PdCo7 (Fmmm)

PdCo7 was derived from RhCo7 (Fmmm; itself made from Co by substitution) by replacing Rh by Pd.

GPAW relaxed the cell in PBEsol, with GPAW's PBE PAW data sets, plane waves to 650 eV, Gaussian smearing of 0.1 eV. That geometry also served for r2SCAN (VASP). A copy was also relaxed with the machine-learned potential PET-OMat-S.

Computing times, on virtual CPUs of a shared AMD EPYC server
Method | k-points | One run
PBEsol (GPAW) | 10×10×10 | 11 min on 8 CPUs
r2SCAN (VASP) | 10×10×10 | not given
PET-OMat-S | n/a | under 1 s on 1 CPU
One run is the wall time to compute the 8-atom cell from scratch, at fixed geometry with those k-points, plus any analysis of its bands, orbitals and charges, which differs between methods.

The density of states is a broadened average over interpolated bands, and can be 20% or more from the value at the Fermi level itself. The spins were started parallel, and another order may lie lower.

The crystal is orthorhombic, Fmmm (No. 69), with a = 5.008 Å, b = 7.064 Å, c = 10.029 Å. Its sites are Co 8i (0, 0, 0.2544), 16j (1/4, 1/4, 0.1309), 4b (0, 0, 1/2); Pd 4a (0, 0, 0).

Property | Method and value
Formation energy (eV/atom) | PBEsol gives 0.057, PET-OMat-S gives 0.047
Spin moment per atom (μB) | PBEsol gives 1.50, r2SCAN gives 1.66
Volume per atom (Å³) | PBEsol gives 11.09, PET-OMat-S gives 11.50
Bulk modulus (GPa) | PET-OMat-S gives 177
Density of states at E_F (states/eV per atom) | PBEsol gives 1.10, r2SCAN gives 0.85

It has no band gap in PBEsol, and the states at the Fermi level are mainly Co d.

At 0 K, PET-OMat-S finds no imaginary vibration in a supercell of 64 atoms. In PBEsol it is unstable against its elements.